HfLi4Hg (C2/m)

This crystal was derived from HfAu4Zn (C2/m) by replacing Zn by Hg, then replacing Au by Li.

PBEsol: plane-wave DFT, gave the structure
HSE06: hybrid DFT, relaxed for itself
MACE-MPA-0: machine-learned potential, relaxed for itself
r2SCAN: meta-GGA DFT, relaxed for itself

Computing times, on virtual CPUs of a shared AMD EPYC server
Method | k-points | One run
PBEsol | 12×12×6 | 83 s on 1 CPU
r2SCAN | 12×12×6 | 67 s on 1 CPU
HSE06 | 10×10×5 | 61 s on 6 CPUs
HISS | 10×10×5 | 47 s on 6 CPUs
MACE-MPA-0 | n/a | under 1 s on 1 CPU
One run is the wall time to compute the 6-atom cell from scratch, at fixed geometry with those k-points, plus any analysis of its bands, orbitals and charges, which differs between methods.

The cell's proportions changed by 76% as it relaxed. HSE06 tends to make a metal's bands too wide and its moments too large, so a GGA is often nearer to measurement. The density of states is a broadened average over interpolated bands, and can be 20% or more from the value at the Fermi level itself.

Property | PBEsol | HSE06 | MACE-MPA-0 | r2SCAN
Formation energy (eV/atom) | 0.053 | 0.085 | 0.083 | 0.085
Volume per atom (Å³) | 18.13 | 18.65 | 18.92 | 18.68
Bulk modulus (GPa) | 32 | n/a | 27 | 31
Density of states within 0.4 eV of E_F (states/eV per atom) | 0.59 | 0.47 | n/a | 0.56
Shear modulus (GPa) | 13 | n/a | 11 | 11
Debye temperature from elasticity (K) | 184 | n/a | 173 | 167

It has no band gap in PBEsol. It has none in HSE06 or HISS either.

At 0 K, PBEsol finds no imaginary vibration at the zone centre, though MACE-MPA-0 finds a vibration that is very soft or unstable. In PBEsol it is unstable against its elements.

The crystal is monoclinic (C2/m). Its primitive cell in fractional coordinates:
a, b, c = 6.49, 6.49, 6.033 Å; α, β, γ = 104.17°, 104.17°, 26.24°
Hg 0 0 0.5
Hf 0 0 0
Li 0.3247 0.3247 0.1753
Li 0.6753 0.6753 0.8247
Li 0.3406 0.3406 0.6426
Li 0.6594 0.6594 0.3574